Relaxed structures: InGa3Al2As6

In InGa3Al2As6, one In atom in 4 was replaced by Sn or Hg. All runs used one cell of 48 atoms, in which the atoms and the lattice relaxed.

InGa3Al2As6 (P1), relaxed in r2SCAN+D3(BJ):
48
Lattice="-10.5053 -2.0138 0.006 2.3382 -8.0783 -6.6057 -2.3294 -8.0776 6.608" pbc="T T T"
Al -8.142 -10.093 -6.572
Ga -1.55 -8.076 -5.507
Al -5.467 -8.075 -4.416
As -1.084 -10.095 -4.206
As -1.086 -6.056 -4.206
Ga -9.298 -12.111 -3.309
Ga -9.3 -8.072 -3.309
As -5.183 -10.094 -3.061
As -5.186 -6.055 -3.062
In -2.73 -10.097 -2.212
In -2.732 -6.058 -2.212
As -8.963 -14.131 -1.917
As -8.965 -10.092 -1.918
As -8.968 -6.053 -1.918
Ga -6.641 -14.133 -1.084
Ga -6.644 -10.094 -1.085
Ga -6.646 -6.055 -1.085
As -2.275 -12.116 -0.697
As -2.277 -8.077 -0.698
As -2.28 -4.038 -0.699
Al -10.474 -14.131 0.036
Al -10.476 -10.092 0.035
Al -10.478 -6.053 0.035
As -6.214 -16.152 0.288
As -6.217 -12.113 0.287
As -6.219 -8.074 0.287
As -6.221 -4.035 0.286
Ga -3.882 -12.115 1.101
Ga -3.884 -8.076 1.1
Ga -3.886 -4.037 1.099
As -10.088 -16.15 1.373
As -10.09 -12.111 1.372
As -10.092 -8.072 1.372
As -10.094 -4.033 1.371
Al -7.798 -12.114 2.191
Al -7.801 -8.075 2.191
Al -7.803 -4.036 2.19
As -3.418 -10.095 2.401
As -3.42 -6.056 2.401
Ga -11.632 -12.111 3.298
Ga -11.634 -8.072 3.297
As -7.517 -10.094 3.545
As -7.519 -6.055 3.545
In -5.064 -10.096 4.395
In -5.066 -6.057 4.395
As -11.299 -10.091 4.689
Ga -8.977 -10.094 5.522
As -4.611 -8.076 5.909

InGa3Al2As6 (P1), relaxed in HSE06:
48
Lattice="-10.5726 -2.0333 0.0069 2.3492 -8.1329 -6.6506 -2.3494 -8.1328 6.6505" pbc="T T T"
Al -8.198 -10.166 -6.617
Ga -1.562 -8.132 -5.541
Al -5.505 -8.133 -4.449
As -1.101 -10.166 -4.228
As -1.101 -6.099 -4.228
Ga -9.364 -12.199 -3.33
Ga -9.364 -8.133 -3.33
As -5.216 -10.166 -3.085
As -5.216 -6.1 -3.085
In -2.752 -10.167 -2.223
In -2.752 -6.101 -2.223
As -9.027 -14.233 -1.93
As -9.027 -10.166 -1.93
As -9.027 -6.1 -1.93
Ga -6.689 -14.232 -1.095
Ga -6.689 -10.166 -1.095
Ga -6.689 -6.1 -1.095
As -2.298 -12.2 -0.707
As -2.298 -8.134 -0.707
As -2.298 -4.067 -0.707
Al -10.547 -14.233 0.033
Al -10.547 -10.166 0.033
Al -10.547 -6.1 0.033
As -6.263 -16.266 0.287
As -6.263 -12.199 0.287
As -6.263 -8.133 0.287
As -6.263 -4.066 0.287
Ga -3.911 -12.199 1.109
Ga -3.911 -8.132 1.109
Ga -3.911 -4.066 1.109
As -10.162 -16.266 1.38
As -10.162 -12.199 1.38
As -10.162 -8.133 1.38
As -10.162 -4.067 1.38
Al -7.855 -12.199 2.202
Al -7.855 -8.133 2.202
Al -7.855 -4.066 2.202
As -3.451 -10.166 2.422
As -3.451 -6.099 2.422
Ga -11.714 -12.199 3.32
Ga -11.714 -8.133 3.32
As -7.565 -10.166 3.566
As -7.565 -6.1 3.566
In -5.101 -10.167 4.427
In -5.101 -6.101 4.427
As -11.376 -10.166 4.721
Ga -9.038 -10.166 5.556
As -4.647 -8.134 5.943

Sn substituting for In in InGa3Al2As6 (P1), 1 in 4, relaxed in r2SCAN:
48
Lattice="-10.5862 -2.0268 0.025 2.368 -8.1299 -6.6604 -2.3594 -8.1293 6.6626" pbc="T T T"
Al -8.185 -10.154 -6.611
Ga -1.571 -8.099 -5.546
Al -5.486 -8.101 -4.46
As -1.073 -10.159 -4.242
As -1.077 -6.08 -4.238
Ga -9.335 -12.192 -3.293
Ga -9.357 -8.111 -3.31
As -5.21 -10.156 -3.073
As -5.224 -6.087 -3.077
In -2.752 -6.063 -2.251
Sn -2.724 -10.162 -2.225
As -9.029 -14.231 -1.914
As -9.024 -10.15 -1.919
As -9.039 -6.087 -1.906
Ga -6.691 -14.225 -1.08
Ga -6.701 -6.093 -1.08
Ga -6.697 -10.158 -1.049
As -2.297 -12.211 -0.703
As -2.299 -8.114 -0.707
As -2.297 -4.057 -0.683
Al -10.525 -14.214 0.049
Al -10.529 -10.17 0.043
Al -10.55 -6.09 0.055
As -6.268 -16.257 0.297
As -6.277 -12.197 0.305
As -6.28 -8.121 0.305
As -6.277 -4.061 0.297
Ga -3.94 -12.174 1.129
Ga -3.943 -8.147 1.126
Ga -3.939 -4.091 1.114
As -10.166 -16.252 1.403
As -10.174 -12.19 1.403
As -10.183 -8.132 1.391
As -10.169 -4.052 1.404
Al -7.863 -12.187 2.216
Al -7.873 -8.137 2.21
Al -7.853 -4.081 2.204
As -3.449 -10.159 2.441
As -3.443 -6.112 2.421
Ga -11.724 -8.136 3.347
Ga -11.725 -12.187 3.356
As -7.583 -10.159 3.583
As -7.593 -6.103 3.578
In -5.117 -10.159 4.44
In -5.121 -6.127 4.406
As -11.399 -10.158 4.754
Ga -9.059 -10.16 5.576
As -4.659 -8.128 5.977

Sn substituting for In in InGa3Al2As6 (P1), 1 in 4, relaxed in PBEsol:
48
Lattice="-10.5699 -2.0208 0.027 2.3678 -8.1169 -6.6487 -2.355 -8.1157 6.6518" pbc="T T T"
Al -8.17 -10.134 -6.598
Ga -1.569 -8.085 -5.535
Al -5.472 -8.087 -4.45
As -1.066 -10.142 -4.239
As -1.072 -6.068 -4.231
Ga -9.32 -12.169 -3.285
Ga -9.341 -8.095 -3.302
As -5.201 -10.139 -3.063
As -5.214 -6.075 -3.065
Sn -2.715 -10.145 -2.219
In -2.746 -6.051 -2.248
As -9.009 -14.206 -1.912
As -9.003 -10.13 -1.917
As -9.021 -6.074 -1.903
Ga -6.678 -14.201 -1.075
Ga -6.69 -6.081 -1.076
Ga -6.682 -10.14 -1.046
As -2.292 -12.198 -0.699
As -2.294 -8.092 -0.702
As -2.295 -4.048 -0.682
Al -10.509 -10.152 0.043
Al -10.505 -14.189 0.051
Al -10.532 -6.077 0.057
As -6.254 -16.23 0.295
As -6.264 -12.176 0.304
As -6.267 -8.105 0.304
As -6.266 -4.052 0.295
Ga -3.934 -12.152 1.128
Ga -3.937 -8.134 1.126
Ga -3.936 -4.084 1.114
As -10.148 -16.224 1.407
As -10.158 -12.167 1.406
As -10.167 -8.116 1.392
As -10.156 -4.041 1.407
Al -7.846 -12.165 2.214
Al -7.857 -8.123 2.208
Al -7.838 -4.073 2.202
As -3.441 -10.142 2.439
As -3.436 -6.101 2.418
Ga -11.705 -8.121 3.343
Ga -11.706 -12.164 3.352
As -7.569 -10.141 3.583
As -7.582 -6.092 3.578
In -5.107 -10.141 4.433
In -5.113 -6.117 4.396
As -11.379 -10.138 4.746
Ga -9.044 -10.142 5.569
As -4.655 -8.113 5.966

Sn substituting for In in InGa3Al2As6 (P1), 1 in 4, relaxed in r2SCAN+D3(BJ):
48
Lattice="-10.5348 -2.0167 0.0265 2.3576 -8.0898 -6.6281 -2.3488 -8.0897 6.631" pbc="T T T"
Al -8.143 -10.103 -6.577
Ga -1.565 -8.059 -5.518
Al -5.458 -8.061 -4.437
As -1.066 -10.109 -4.221
As -1.069 -6.049 -4.217
Ga -9.288 -12.132 -3.275
Ga -9.309 -8.071 -3.291
As -5.185 -10.106 -3.056
As -5.201 -6.056 -3.06
Sn -2.71 -10.113 -2.215
In -2.739 -6.031 -2.241
As -8.985 -14.162 -1.903
As -8.98 -10.1 -1.908
As -8.995 -6.057 -1.895
Ga -6.659 -14.156 -1.072
Ga -6.669 -6.063 -1.073
Ga -6.665 -10.108 -1.042
As -2.285 -12.152 -0.699
As -2.287 -8.073 -0.703
As -2.285 -4.036 -0.677
Al -10.477 -10.12 0.044
Al -10.473 -14.145 0.051
Al -10.497 -6.06 0.057
As -6.238 -16.178 0.297
As -6.247 -12.137 0.305
As -6.25 -8.081 0.305
As -6.247 -4.04 0.296
Ga -3.922 -12.114 1.125
Ga -3.925 -8.107 1.121
Ga -3.922 -4.071 1.111
As -10.116 -16.173 1.399
As -10.125 -12.13 1.398
As -10.133 -8.092 1.385
As -10.12 -4.031 1.399
Al -7.824 -12.127 2.206
Al -7.834 -8.097 2.2
Al -7.813 -4.061 2.194
As -3.431 -10.11 2.429
As -3.425 -6.082 2.41
Ga -11.667 -12.128 3.342
Ga -11.665 -8.097 3.333
As -7.548 -10.109 3.567
As -7.559 -6.073 3.562
In -5.093 -10.109 4.418
In -5.098 -6.099 4.383
As -11.345 -10.108 4.734
Ga -9.016 -10.11 5.552
As -4.638 -8.088 5.95

Sn substituting for In in InGa3Al2As6 (P1), 1 in 4, relaxed in HSE06:
48
Lattice="-10.5984 -2.0339 0.0011 2.3548 -8.1537 -6.6624 -2.3484 -8.1508 6.6611" pbc="T T T"
Al -8.211 -10.186 -6.634
Ga -1.588 -8.127 -5.55
Al -5.509 -8.124 -4.479
As -1.086 -10.191 -4.245
As -1.09 -6.101 -4.245
Ga -9.359 -12.228 -3.316
Ga -9.379 -8.138 -3.334
As -5.232 -10.181 -3.097
As -5.235 -6.104 -3.095
In -2.763 -6.086 -2.256
Sn -2.743 -10.197 -2.23
As -9.041 -14.273 -1.941
As -9.039 -10.181 -1.945
As -9.051 -6.108 -1.934
Ga -6.703 -14.264 -1.098
Ga -6.712 -10.184 -1.069
Ga -6.714 -6.109 -1.097
As -2.294 -12.247 -0.711
As -2.301 -8.141 -0.718
As -2.302 -4.072 -0.696
Al -10.537 -14.255 0.028
Al -10.542 -10.198 0.021
Al -10.564 -6.11 0.03
As -6.275 -16.302 0.275
As -6.28 -12.229 0.282
As -6.284 -8.143 0.284
As -6.282 -4.072 0.277
Ga -3.941 -12.21 1.123
Ga -3.944 -8.169 1.12
Ga -3.941 -4.101 1.111
As -10.178 -16.301 1.377
As -10.182 -12.224 1.38
As -10.19 -8.155 1.369
As -10.183 -4.068 1.38
Al -7.868 -12.218 2.197
Al -7.877 -8.155 2.193
Al -7.863 -4.089 2.185
As -3.449 -10.189 2.432
As -3.443 -6.128 2.416
Ga -11.734 -12.222 3.332
Ga -11.732 -8.158 3.325
As -7.58 -10.185 3.566
As -7.588 -6.116 3.562
In -5.114 -10.188 4.434
In -5.117 -6.141 4.404
As -11.4 -10.187 4.727
Ga -9.06 -10.186 5.56
As -4.652 -8.152 5.966

Hg substituting for In in InGa3Al2As6 (P1), 1 in 4, relaxed in r2SCAN:
48
Lattice="-10.581 -2.0281 -0.0027 2.3401 -8.086 -6.6435 -2.351 -8.0814 6.6339" pbc="T T T"
Al -8.213 -10.11 -6.623
Ga -1.57 -8.103 -5.543
Al -5.525 -8.106 -4.442
As -1.098 -10.112 -4.224
As -1.101 -6.079 -4.224
Ga -9.384 -12.127 -3.358
Ga -9.373 -8.096 -3.337
As -5.269 -10.122 -3.09
As -5.226 -6.081 -3.079
Hg -2.816 -10.101 -2.311
In -2.769 -14.101 -2.234
In -2.763 -6.119 -2.228
As -9.038 -14.144 -1.94
As -9.054 -10.116 -1.932
As -9.031 -6.073 -1.936
Ga -6.703 -14.152 -1.102
Ga -6.711 -10.109 -1.117
Ga -6.696 -6.07 -1.095
As -2.305 -12.09 -0.697
As -2.299 -8.137 -0.694
As -2.3 -4.067 -0.718
Al -10.568 -14.138 0.015
Al -10.573 -10.104 0.029
Al -10.562 -6.075 0.016
As -6.275 -16.176 0.282
As -6.273 -12.129 0.279
As -6.267 -8.093 0.281
As -6.263 -4.047 0.287
Ga -3.922 -12.126 1.089
Ga -3.915 -8.077 1.09
Ga -3.911 -4.027 1.096
As -10.18 -16.168 1.359
As -10.163 -12.127 1.374
As -10.161 -8.083 1.376
As -10.17 -4.053 1.355
Al -7.86 -12.135 2.194
Al -7.857 -8.084 2.192
Al -7.872 -4.036 2.189
As -3.447 -10.103 2.412
As -3.444 -6.051 2.416
Ga -11.721 -12.132 3.3
Ga -11.718 -8.081 3.304
As -7.573 -10.109 3.556
As -7.572 -6.061 3.558
In -5.111 -10.107 4.404
As -11.378 -10.106 4.699
Ga -9.045 -10.11 5.54
As -4.647 -8.069 5.924

Hg substituting for In in InGa3Al2As6 (P1), 1 in 4, relaxed in PBEsol:
48
Lattice="-10.5637 -2.0239 -0.0008 2.3379 -8.0715 -6.631 -2.348 -8.0668 6.6216" pbc="T T T"
Al -8.197 -10.09 -6.61
Ga -1.568 -8.09 -5.533
Al -5.512 -8.092 -4.432
As -1.099 -10.094 -4.21
As -1.097 -6.069 -4.216
Ga -9.367 -12.104 -3.35
Ga -9.357 -8.081 -3.328
As -5.253 -10.105 -3.074
As -5.215 -6.071 -3.066
Hg -2.809 -10.082 -2.311
In -2.761 -14.073 -2.228
In -2.756 -6.109 -2.224
As -9.022 -14.118 -1.937
As -9.038 -10.098 -1.927
As -9.014 -6.061 -1.933
Ga -6.692 -14.126 -1.096
Ga -6.703 -10.091 -1.11
Ga -6.686 -6.059 -1.089
As -2.306 -12.056 -0.705
As -2.3 -8.132 -0.7
As -2.299 -4.06 -0.719
Al -10.553 -14.112 0.015
Al -10.557 -10.082 0.031
Al -10.545 -6.063 0.016
As -6.262 -16.147 0.282
As -6.261 -12.107 0.279
As -6.255 -8.079 0.281
As -6.251 -4.04 0.287
Ga -3.916 -12.106 1.086
Ga -3.911 -8.061 1.088
Ga -3.906 -4.018 1.094
As -10.165 -16.137 1.361
As -10.148 -12.104 1.375
As -10.145 -8.067 1.379
As -10.154 -4.046 1.356
Al -7.843 -12.113 2.192
Al -7.84 -8.069 2.191
Al -7.856 -4.029 2.187
As -3.441 -10.085 2.406
As -3.438 -6.04 2.411
Ga -11.703 -12.109 3.296
Ga -11.7 -8.065 3.3
As -7.559 -10.09 3.556
As -7.557 -6.049 3.558
In -5.101 -10.088 4.394
As -11.358 -10.087 4.689
Ga -9.032 -10.092 5.534
As -4.642 -8.053 5.911

Hg substituting for In in InGa3Al2As6 (P1), 1 in 4, relaxed in r2SCAN+D3(BJ):
48
Lattice="-10.532 -2.0184 -0.0021 2.3293 -8.0458 -6.6119 -2.3408 -8.0411 6.6021" pbc="T T T"
Al -8.175 -10.059 -6.592
Ga -1.564 -8.061 -5.517
Al -5.499 -8.066 -4.42
As -1.09 -10.062 -4.206
As -1.094 -6.048 -4.205
Ga -9.337 -12.067 -3.341
Ga -9.328 -8.056 -3.321
As -5.248 -10.073 -3.073
As -5.204 -6.051 -3.062
Hg -2.803 -10.053 -2.307
In -2.757 -14.03 -2.224
In -2.751 -6.092 -2.219
As -8.997 -14.074 -1.931
As -9.013 -10.066 -1.922
As -8.989 -6.043 -1.927
Ga -6.673 -14.082 -1.095
Ga -6.682 -10.058 -1.109
Ga -6.666 -6.04 -1.088
As -2.295 -12.028 -0.694
As -2.289 -8.102 -0.69
As -2.29 -4.049 -0.714
Al -10.519 -14.067 0.015
Al -10.524 -10.053 0.029
Al -10.513 -6.045 0.015
As -6.246 -16.096 0.281
As -6.244 -12.068 0.279
As -6.238 -8.053 0.281
As -6.234 -4.027 0.287
Ga -3.906 -12.064 1.083
Ga -3.899 -8.037 1.085
Ga -3.894 -4.007 1.091
As -10.122 -4.034 1.348
As -10.134 -16.087 1.352
As -10.116 -12.067 1.369
As -10.114 -8.043 1.37
Al -7.822 -12.075 2.184
Al -7.82 -8.044 2.183
Al -7.835 -4.017 2.179
As -3.43 -10.053 2.4
As -3.427 -6.021 2.404
Ga -11.666 -12.071 3.285
Ga -11.663 -8.041 3.288
As -7.541 -10.059 3.541
As -7.539 -6.031 3.543
In -5.088 -10.058 4.382
As -11.326 -10.056 4.676
Ga -9.005 -10.059 5.516
As -4.626 -8.028 5.896

Hg substituting for In in InGa3Al2As6 (P1), 1 in 4, relaxed in HSE06:
48
Lattice="-10.6027 -2.0237 -0.0049 2.347 -8.0865 -6.662 -2.3506 -8.0841 6.6577" pbc="T T T"
Al -8.228 -10.106 -6.646
Ga -1.574 -8.103 -5.563
Al -5.539 -8.105 -4.462
As -1.099 -10.11 -4.233
As -1.103 -6.08 -4.234
Ga -9.402 -12.127 -3.369
Ga -9.391 -8.096 -3.348
As -5.267 -10.113 -3.098
As -5.232 -6.079 -3.09
Hg -2.816 -10.103 -2.316
In -2.771 -14.094 -2.241
In -2.768 -6.124 -2.24
As -9.053 -14.142 -1.943
As -9.068 -10.116 -1.937
As -9.048 -6.071 -1.943
Ga -6.712 -14.15 -1.104
Ga -6.72 -10.109 -1.124
Ga -6.707 -6.067 -1.1
As -2.301 -12.083 -0.69
As -2.299 -8.137 -0.685
As -2.302 -4.07 -0.721
Al -10.581 -14.142 0.019
Al -10.583 -10.108 0.029
Al -10.577 -6.073 0.012
As -6.284 -16.174 0.286
As -6.281 -12.126 0.282
As -6.28 -8.092 0.283
As -6.277 -4.043 0.287
Ga -3.928 -12.127 1.099
Ga -3.926 -8.081 1.102
Ga -3.919 -4.027 1.097
As -10.195 -16.169 1.367
As -10.177 -12.129 1.383
As -10.18 -8.083 1.381
As -10.19 -4.05 1.358
Al -7.867 -12.134 2.2
Al -7.868 -8.081 2.198
Al -7.888 -4.029 2.192
As -3.452 -10.106 2.431
As -3.45 -6.049 2.428
Ga -11.738 -12.131 3.313
Ga -11.739 -8.079 3.315
As -7.58 -10.107 3.57
As -7.582 -6.054 3.569
In -5.116 -10.107 4.422
As -11.398 -10.105 4.716
Ga -9.059 -10.107 5.558
As -4.652 -8.064 5.941
